IrPt3Rh4 (R-3m)

IrPt3Rh4 was modelled from IrRh (R-3m) by replacing 75% of the Ir by Pt in an ordered pattern.

Method
We optimised the atoms and lattice with plane-wave r2SCAN, keeping the symmetry. For comparison we relaxed it with the hybrid HSE06, PBEsol and the machine-learned potential MACE-MPA-0.

Computing times, on virtual CPUs of a shared AMD EPYC server
Method | k-points | One run
r2SCAN | 9×9×9 | 89 s on 1 CPU
PBEsol | 9×9×9 | 63 s on 1 CPU
r2SCAN+SOC | 9×9×9 | 1.9 min on 2 CPUs
HSE06 | 7×7×7 | 79 s on 8 CPUs
MACE-MPA-0 | n/a | under 1 s on 1 CPU
One run is the wall time to compute the 8-atom cell from scratch, at fixed geometry with those k-points, plus any analysis of its bands, orbitals and charges, which differs between methods.

HSE06 tends to make a metal's bands too wide and its moments too large, so a GGA is often nearer to measurement. The density of states is a broadened average over interpolated bands, and can be 20% or more from the value at the Fermi level itself.

Structure
The crystal is trigonal (R-3m). Its primitive cell in POSCAR format:
IrPt3Rh4
1.0
5.4597 0 0
-2.7299 -4.7283 0
2.7299 1.5761 -4.4515
Rh Ir Pt
4 1 3
Direct
0 0 0
0 0.5 0
0.5 0 0
0.5 0.5 0
0.5 0 0.5
0.5 0.5 0.5
0 0 0.5
0 0.5 0.5

Properties
Property | Method and value
Formation energy (eV/atom) | r2SCAN gives 0.012, HSE06 gives 0.031, PBEsol gives 0.012, MACE-MPA-0 gives 0.015
Volume per atom (Å³) | r2SCAN gives 14.36, HSE06 gives 14.17, PBEsol gives 14.14, MACE-MPA-0 gives 14.67
Bulk modulus (GPa) | HSE06 gives 300, PBEsol gives 305, MACE-MPA-0 gives 281
Density of states within 0.4 eV of E_F (states/eV per atom) | r2SCAN gives 1.43, HSE06 gives 1.11, PBEsol gives 1.46
Shear modulus (GPa) | PBEsol gives 143, MACE-MPA-0 gives 120
Debye temperature from elasticity (K) | PBEsol gives 393, MACE-MPA-0 gives 363

It has no band gap in r2SCAN, and the states at the Fermi level are mainly Rh d and Pt d. It has none in HSE06 either.

Stability
At 0 K, r2SCAN finds no imaginary vibration at the zone centre. Its r2SCAN energy of mixing from IrRh and PtRh in the R-3m structure is +21 meV/atom.